Relaxed structures: AgAl

The amount of Au in AgAl was varied, by putting it in place of one Ag atom (site 3 of 3) in cells of 24 and 12 atoms. In each cell the atoms and the lattice relaxed.

AgAl (P3m1), relaxed in r2SCAN:
{"group": "P3m1", "cell": {"a": 2.929, "c": 13.346}, "sites": [["Ag", "1a", 0, 0, 0.0007], ["Ag", "1a", 0, 0, 0.493], ["Ag", "1b", "1/3", "2/3", 0.6712], ["Al", "1b", "1/3", "2/3", 0.1653], ["Al", "1c", "2/3", "1/3", 0.3317], ["Al", "1c", "2/3", "1/3", 0.8342]]}

AgAl (P3m1), relaxed in PBEsol:
{"group": "P3m1", "cell": {"a": 2.925, "c": 13.189}, "sites": [["Ag", "1a", 0, 0, 0.4937], ["Ag", "1a", 0, 0, 0.9999], ["Ag", "1b", "1/3", "2/3", 0.6714], ["Al", "1b", "1/3", "2/3", 0.1645], ["Al", "1c", "2/3", "1/3", 0.3333], ["Al", "1c", "2/3", "1/3", 0.8335]]}

AgAl (P3m1), relaxed in r2SCAN+SOC:
{"group": "P3m1", "cell": {"a": 2.928, "c": 13.339}, "sites": [["Ag", "1a", 0, 0, 0.0007], ["Ag", "1a", 0, 0, 0.493], ["Ag", "1b", "1/3", "2/3", 0.6713], ["Al", "1b", "1/3", "2/3", 0.1653], ["Al", "1c", "2/3", "1/3", 0.3318], ["Al", "1c", "2/3", "1/3", 0.8342]]}

AgAl (P3m1), relaxed in HSE03:
{"group": "P3m1", "cell": {"a": 2.942, "c": 13.478}, "sites": [["Ag", "1a", 0, 0, 0.0008], ["Ag", "1a", 0, 0, 0.4925], ["Ag", "1b", "1/3", "2/3", 0.6714], ["Al", "1b", "1/3", "2/3", 0.1652], ["Al", "1c", "2/3", "1/3", 0.3319], ["Al", "1c", "2/3", "1/3", 0.8344]]}

AgAl (P3m1), relaxed in HSE06:
{"group": "P3m1", "cell": {"a": 2.939, "c": 13.474}, "sites": [["Ag", "1a", 0, 0, 0.0008], ["Ag", "1a", 0, 0, 0.4925], ["Ag", "1b", "1/3", "2/3", 0.6713], ["Al", "1b", "1/3", "2/3", 0.1652], ["Al", "1c", "2/3", "1/3", 0.3319], ["Al", "1c", "2/3", "1/3", 0.8344]]}

Au substituting for Ag (site 3 of 3) in AgAl (P3m1), 8.33% Au, relaxed in r2SCAN:
{"group": "P3m1", "cell": {"a": 5.866, "c": 13.307}, "sites": [["Ag", "1b", "1/3", "2/3", 0.0017], ["Ag", "1b", "1/3", "2/3", 0.491], ["Ag", "3d", 0.3314, 0.1657, 0.4929], ["Ag", "3d", 0.3326, 0.1663, 0.0003], ["Ag", "3d", 0.5001, 0.0002, 0.67], ["Al", "1a", 0, 0, 0.1657], ["Al", "1c", "2/3", "1/3", 0.3318], ["Al", "1c", "2/3", "1/3", 0.8353], ["Al", "3d", 0.1664, 0.3329, 0.3306], ["Al", "3d", 0.1673, 0.3346, 0.8335], ["Al", "3d", 0.5003, 0.0006, 0.166], ["Au", "1a", 0, 0, 0.6792]]}

Au substituting for Ag (site 3 of 3) in AgAl (P3m1), 8.33% Au, relaxed in PBEsol:
{"group": "P3m1", "cell": {"a": 5.858, "c": 13.159}, "sites": [["Ag", "1b", "1/3", "2/3", 0.0011], ["Ag", "1b", "1/3", "2/3", 0.492], ["Ag", "3d", 0.3315, 0.1658, 0.4935], ["Ag", "3d", 0.3327, 0.1663, 0.9996], ["Ag", "3d", 0.5001, 0.0003, 0.6703], ["Al", "1a", 0, 0, 0.165], ["Al", "1c", "2/3", "1/3", 0.3331], ["Al", "1c", "2/3", "1/3", 0.8343], ["Al", "3d", 0.1665, 0.333, 0.3321], ["Al", "3d", 0.1675, 0.3349, 0.833], ["Al", "3d", 0.5003, 0.0006, 0.1652], ["Au", "1a", 0, 0, 0.6782]]}

Au substituting for Ag (site 3 of 3) in AgAl (P3m1), 8.33% Au, relaxed in r2SCAN+SOC:
{"group": "P3m1", "cell": {"a": 5.862, "c": 13.295}, "sites": [["Ag", "1b", "1/3", "2/3", 0.0015], ["Ag", "1b", "1/3", "2/3", 0.4909], ["Ag", "3d", 0.3312, 0.1656, 0.4931], ["Ag", "3d", 0.3325, 0.1663, 0.0002], ["Ag", "3d", 0.5001, 0.0002, 0.67], ["Al", "1a", 0, 0, 0.1657], ["Al", "1c", "2/3", "1/3", 0.332], ["Al", "1c", "2/3", "1/3", 0.8354], ["Al", "3d", 0.1664, 0.3328, 0.3306], ["Al", "3d", 0.1671, 0.3342, 0.8333], ["Al", "3d", 0.5003, 0.0006, 0.1661], ["Au", "1a", 0, 0, 0.6795]]}

Au substituting for Ag (site 3 of 3) in AgAl (P3m1), 8.33% Au, relaxed in HSE03:
{"group": "P3m1", "cell": {"a": 5.918, "c": 13.352}, "sites": [["Ag", "1b", "1/3", "2/3", 0.0019], ["Ag", "1b", "1/3", "2/3", 0.4903], ["Ag", "3d", 0.331, 0.1655, 0.4927], ["Ag", "3d", 0.3325, 0.1663, 0.0004], ["Ag", "3d", 0.5002, 0.0003, 0.6702], ["Al", "1a", 0, 0, 0.1659], ["Al", "1c", "2/3", "1/3", 0.3316], ["Al", "1c", "2/3", "1/3", 0.8354], ["Al", "3d", 0.1664, 0.3328, 0.3303], ["Al", "3d", 0.1671, 0.3343, 0.8334], ["Al", "3d", 0.5004, 0.0007, 0.1662], ["Au", "1a", 0, 0, 0.6798]]}

Au substituting for Ag (site 3 of 3) in AgAl (P3m1), 8.33% Au, relaxed in HSE06:
{"group": "P3m1", "cell": {"a": 5.912, "c": 13.344}, "sites": [["Ag", "1b", "1/3", "2/3", 0.0019], ["Ag", "1b", "1/3", "2/3", 0.4904], ["Ag", "3d", 0.331, 0.1655, 0.4928], ["Ag", "3d", 0.3325, 0.1663, 0.0005], ["Ag", "3d", 0.5001, 0.0003, 0.6702], ["Al", "1a", 0, 0, 0.1658], ["Al", "1c", "2/3", "1/3", 0.3317], ["Al", "1c", "2/3", "1/3", 0.8354], ["Al", "3d", 0.1664, 0.3327, 0.3303], ["Al", "3d", 0.167, 0.3341, 0.8334], ["Al", "3d", 0.5004, 0.0007, 0.1662], ["Au", "1a", 0, 0, 0.6797]]}

Au substituting for Ag (site 3 of 3) in AgAl (P3m1), 16.7% Au, relaxed in r2SCAN:
12
Lattice="2.9475 0 0 -1.4738 2.5526 0 0 0 26.4037" pbc="T T T"
Ag 0 0 0.02
Al 0 1.702 2.209
Al 1.474 0.851 4.401
Ag 0 0 6.532
Au 0 1.702 8.933
Al 1.474 0.851 10.977
Ag 0 0 13.166
Al 0 1.702 15.357
Al 1.474 0.851 17.554
Ag 0 0 19.691
Ag 0 1.702 22.061
Al 1.474 0.851 24.22

Au substituting for Ag (site 3 of 3) in AgAl (P3m1), 16.7% Au, relaxed in PBEsol:
12
Lattice="2.943 0 0 -1.4715 2.5487 0 0 0 26.1244" pbc="T T T"
Ag 0 0 0.007
Al 0 1.699 2.168
Al 1.471 0.85 4.37
Ag 0 0 6.466
Au 0 1.699 8.831
Al 1.471 0.85 10.861
Ag 0 0 13.025
Al 0 1.699 15.188
Al 1.471 0.85 17.394
Ag 0 0 19.495
Ag 0 1.699 21.829
Al 1.471 0.85 23.952

Au substituting for Ag (site 3 of 3) in AgAl (P3m1), 16.7% Au, relaxed in r2SCAN+SOC:
12
Lattice="2.9451 0 0 -1.4726 2.5506 0 0 0 26.3926" pbc="T T T"
Ag 0 0 0.022
Al 0 1.7 2.21
Al 1.473 0.85 4.404
Ag 0 0 6.534
Au 0 1.7 8.931
Al 1.473 0.85 10.968
Ag 0 0 13.156
Al 0 1.7 15.346
Al 1.473 0.85 17.545
Ag 0 0 19.681
Ag 0 1.7 22.051
Al 1.473 0.85 24.21

Au substituting for Ag (site 3 of 3) in AgAl (P3m1), 16.7% Au, relaxed in HSE03:
12
Lattice="2.9709 0 0 -1.4854 2.5729 0 0 0 26.5107" pbc="T T T"
Ag 0 0 0.033
Al 0 1.715 2.224
Al 1.485 0.858 4.416
Ag 0 0 6.551
Au 0 1.715 8.97
Al 1.485 0.858 11.022
Ag 0 0 13.222
Al 0 1.715 15.417
Al 1.485 0.858 17.615
Ag 0 0 19.756
Ag 0 1.715 22.155
Al 1.485 0.858 24.327

Au substituting for Ag (site 3 of 3) in AgAl (P3m1), 16.7% Au, relaxed in HSE06:
12
Lattice="2.968 0 0 -1.484 2.5704 0 0 0 26.4961" pbc="T T T"
Ag 0 0 0.032
Al 0 1.714 2.221
Al 1.484 0.857 4.414
Ag 0 0 6.548
Au 0 1.714 8.964
Al 1.484 0.857 11.017
Ag 0 0 13.216
Al 0 1.714 15.409
Al 1.484 0.857 17.606
Ag 0 0 19.745
Ag 0 1.714 22.142
Al 1.484 0.857 24.314
